Relaxed structures: Hf2Ni4ZnGa

Films of Hf2Ni4ZnGa were cut with (10-10) or (11-20) faces. Each has the bulk's composition, and bare surfaces. The in-plane lattice was held at the bulk's, and all atoms relaxed.

Hf2Ni4ZnGa (P-3m1), relaxed in r2SCAN+rVV10:
{"group": "P-3m1", "cell": {"a": 4.029, "c": 7.923}, "sites": [["Ga", "1b", 0, 0, 0.5], ["Hf", "2d", "1/3", "2/3", 0.2489], ["Ni", "2d", "1/3", "2/3", 0.5866], ["Ni", "2d", "1/3", "2/3", 0.9142], ["Zn", "1a", 0, 0, 0]]}

The (10-10) surface of Hf2Ni4ZnGa (P-3m1), 10.5 Å film, relaxed in r2SCAN:
24
Lattice="4.0427 0 0 0 7.9536 0 0 0 22.3168" pbc="T T F"
Ni 0 4.752 6.603
Ni 0 7.165 6.586
Hf 0 1.977 6.819
Ga 2.021 4.014 7.551
Zn 2.021 7.915 7.553
Ni 0 0.669 8.834
Hf 0 5.978 8.846
Ni 0 3.296 8.851
Hf 2.021 1.97 9.999
Ni 2.021 4.638 9.975
Ni 2.021 7.287 9.979
Zn 0 0 11.158
Ga 0 3.977 11.158
Ni 2.021 0.667 12.338
Ni 2.021 3.316 12.342
Hf 2.021 5.984 12.318
Hf 0 1.976 13.471
Ni 0 4.657 13.466
Ni 0 7.284 13.483
Zn 2.021 0.038 14.764
Ga 2.021 3.94 14.766
Hf 0 5.976 15.498
Ni 0 0.789 15.73
Ni 0 3.202 15.714

The (10-10) surface of Hf2Ni4ZnGa (P-3m1), 10.5 Å film, relaxed in PBEsol:
24
Lattice="4.0344 0 0 0 7.8868 0 0 0 22.3168" pbc="T T F"
Ni 0 4.706 6.609
Ni 0 7.111 6.595
Hf 0 1.962 6.819
Ga 2.017 3.986 7.563
Zn 2.017 7.847 7.567
Ni 0 0.67 8.842
Hf 0 5.932 8.847
Ni 0 3.27 8.856
Hf 2.017 1.954 10.001
Ni 2.017 4.603 9.977
Ni 2.017 7.223 9.983
Zn 0 0 11.158
Ga 0 3.943 11.158
Ni 2.017 0.664 12.334
Ni 2.017 3.284 12.339
Hf 2.017 5.933 12.315
Hf 0 1.954 13.47
Ni 0 4.617 13.461
Ni 0 7.217 13.474
Zn 2.017 0.04 14.75
Ga 2.017 3.9 14.754
Hf 0 5.925 15.497
Ni 0 0.775 15.722
Ni 0 3.181 15.708

The (10-10) surface of Hf2Ni4ZnGa (P-3m1), 10.5 Å film, relaxed in r2SCAN+rVV10:
24
Lattice="4.0295 0 0 0 7.9231 0 0 0 22.3168" pbc="T T F"
Ni 0 4.732 6.61
Ni 0 7.137 6.594
Hf 0 1.968 6.821
Ga 2.015 3.999 7.563
Zn 2.015 7.882 7.565
Ni 0 0.667 8.84
Ni 0 3.283 8.856
Hf 0 5.955 8.854
Hf 2.015 1.962 10.003
Ni 2.015 4.621 9.979
Ni 2.015 7.258 9.983
Zn 0 0 11.158
Ga 0 3.962 11.158
Ni 2.015 0.665 12.334
Ni 2.015 3.302 12.338
Hf 2.015 5.961 12.314
Hf 0 1.969 13.463
Ni 0 4.64 13.461
Ni 0 7.256 13.476
Zn 2.015 0.041 14.752
Ga 2.015 3.925 14.754
Hf 0 5.956 15.496
Ni 0 0.787 15.723
Ni 0 3.191 15.707

The (11-20) surface of Hf2Ni4ZnGa (P-3m1), 10.1 Å film, relaxed in r2SCAN:
40
Lattice="7.9536 0 0 0 7.0021 0 0 0 21.0686" pbc="T T F"
Zn 0 3.501 6.431
Ga 3.977 3.501 6.423
Ni 0.734 1.16 6.543
Ni 7.22 5.842 6.543
Ni 3.262 1.183 6.562
Ni 4.691 5.819 6.562
Hf 5.964 1.163 6.675
Hf 1.99 5.839 6.675
Zn 0 0 8.521
Ga 3.977 0 8.527
Hf 1.976 2.303 8.494
Ni 7.27 2.346 8.498
Ni 4.67 2.35 8.523
Ni 0.683 4.656 8.498
Ni 3.284 4.652 8.523
Hf 5.977 4.699 8.494
Ni 0.69 1.181 10.534
Ni 3.309 1.173 10.534
Hf 5.995 1.155 10.534
Zn 0 3.501 10.534
Ga 3.977 3.501 10.534
Hf 1.958 5.847 10.534
Ni 4.644 5.829 10.534
Ni 7.264 5.821 10.534
Zn 0 0 12.548
Ga 3.977 0 12.542
Ni 4.67 2.35 12.546
Ni 3.284 4.652 12.546
Hf 1.976 2.303 12.575
Ni 7.27 2.346 12.571
Ni 0.683 4.656 12.571
Hf 5.977 4.699 12.575
Hf 5.964 1.163 14.394
Hf 1.99 5.839 14.394
Ni 0.734 1.16 14.526
Ni 3.262 1.183 14.506
Ni 4.691 5.819 14.506
Ni 7.22 5.842 14.526
Zn 0 3.501 14.637
Ga 3.977 3.501 14.646

The (11-20) surface of Hf2Ni4ZnGa (P-3m1), 10.1 Å film, relaxed in PBEsol:
40
Lattice="7.8868 0 0 0 6.9879 0 0 0 21.0686" pbc="T T F"
Zn 0 3.494 6.432
Ga 3.943 3.494 6.426
Ni 0.721 1.152 6.55
Ni 7.165 5.836 6.55
Ni 3.243 1.175 6.567
Ni 4.644 5.813 6.567
Hf 5.92 1.155 6.682
Hf 1.967 5.833 6.682
Zn 0 0 8.53
Ga 3.943 0 8.534
Hf 1.958 2.302 8.492
Ni 4.631 2.346 8.527
Ni 7.208 2.344 8.505
Ni 0.679 4.644 8.505
Ni 3.256 4.642 8.527
Hf 5.929 4.686 8.492
Ni 0.69 1.179 10.534
Ni 3.279 1.172 10.534
Hf 5.947 1.156 10.534
Zn 0 3.494 10.534
Ga 3.943 3.494 10.534
Hf 1.939 5.832 10.534
Ni 4.607 5.816 10.534
Ni 7.197 5.808 10.534
Zn 0 0 12.539
Ga 3.943 0 12.535
Ni 4.631 2.346 12.541
Ni 3.256 4.642 12.541
Hf 1.958 2.302 12.576
Ni 7.208 2.344 12.563
Ni 0.679 4.644 12.563
Hf 5.929 4.686 12.576
Hf 5.92 1.155 14.387
Hf 1.967 5.833 14.387
Ni 0.721 1.152 14.519
Ni 3.243 1.175 14.501
Ni 4.644 5.813 14.501
Ni 7.165 5.836 14.519
Zn 0 3.494 14.637
Ga 3.943 3.494 14.643

The (11-20) surface of Hf2Ni4ZnGa (P-3m1), 10.1 Å film, relaxed in r2SCAN+rVV10:
40
Lattice="7.9231 0 0 0 6.9793 0 0 0 21.0686" pbc="T T F"
Zn 0 3.49 6.439
Ga 3.962 3.49 6.429
Ni 0.733 1.157 6.551
Ni 3.248 1.179 6.57
Ni 4.675 5.8 6.57
Ni 7.191 5.822 6.551
Hf 5.942 1.163 6.677
Hf 1.981 5.816 6.677
Zn 0 0 8.525
Ga 3.962 0 8.531
Hf 1.968 2.296 8.503
Ni 4.652 2.343 8.528
Ni 7.242 2.339 8.504
Ni 0.681 4.64 8.504
Ni 3.271 4.636 8.528
Hf 5.955 4.683 8.503
Ni 0.686 1.176 10.534
Ni 3.296 1.169 10.534
Hf 5.972 1.153 10.534
Zn 0 3.49 10.534
Ga 3.962 3.49 10.534
Hf 1.951 5.826 10.534
Ni 4.627 5.811 10.534
Ni 7.237 5.803 10.534
Zn 0 0 12.543
Ga 3.962 0 12.537
Ni 4.652 2.343 12.541
Ni 3.271 4.636 12.541
Hf 1.968 2.296 12.566
Ni 7.242 2.339 12.565
Ni 0.681 4.64 12.565
Hf 5.955 4.683 12.566
Hf 5.942 1.163 14.392
Hf 1.981 5.816 14.392
Ni 0.733 1.157 14.518
Ni 3.248 1.179 14.499
Ni 4.675 5.8 14.499
Ni 7.191 5.822 14.518
Zn 0 3.49 14.63
Ga 3.962 3.49 14.64
